Computed properties of AgCu4Mg3Zn (Fmm2)

This crystal was derived from AuCu4Zn4 (I4/mmm) by replacing 75% of the Zn by Mg in an ordered pattern, then replacing Au by Ag.

Our DFT code relaxed the cell in r2SCAN, with our DFT code's soft PAW datasets, plane waves to 500 eV, Gaussian smearing of 0.1 eV. A copy was also relaxed with the machine-learned potential PET-MAD-S 1.6.

Computing times, on virtual CPUs of a shared AMD EPYC server
Method | k-points | One run
r2SCAN (our DFT code) | 9×9×9 | 3.6 min on 1 CPU
r2SCAN (VASP) | 9×9×9 | not given
MS1 (VASP) | 9×9×9 | not given
r2SCAN+SOC (our DFT code) | 9×9×9 | 2.1 min on 4 CPUs
HSE06 (our DFT code) | 9×9×9 | 70 s on 16 CPUs
HISS (our DFT code) | 9×9×9 | 72 s on 16 CPUs
PET-MAD-S 1.6 | n/a | under 1 s on 1 CPU
One run is the wall time to compute the 9-atom cell from scratch, at fixed geometry with those k-points, plus any analysis of its bands, orbitals and charges, which differs between methods.

The density of states is a broadened average over interpolated bands, and can be 20% or more from the value at the Fermi level itself. A review of the runs doubts the density of states from r2SCAN (our DFT code), as the k-mesh, or the interpolation on it, may be too coarse.

Orthorhombic, Fmm2 (No. 42), with a = 3.780 Å, b = 12.048 Å, c = 11.678 Å
Cu 8c (0, 0.1729, 0.1751), 8c (0, 0.3263, 0.3221)
Mg 4a (0, 0, 0.3248), 8c (0, 0.3345, 0.0031)
Zn 4a (0, 0, 0.6695)
Ag 4a (0, 0, 0.0051)

Method | Formation energy (eV/atom) | Volume per atom (Å³) | Bulk modulus (GPa) | Density of states at E_F (states/eV per atom)
r2SCAN | −0.021 | 14.77 | n/a | 0.28
PET-MAD-S 1.6 | −0.040 | 14.76 | 80 | n/a

It has no band gap in r2SCAN. It has none in HSE06 or HISS either.

At 0 K, PET-MAD-S 1.6 finds no imaginary vibration in a supercell of 72 atoms.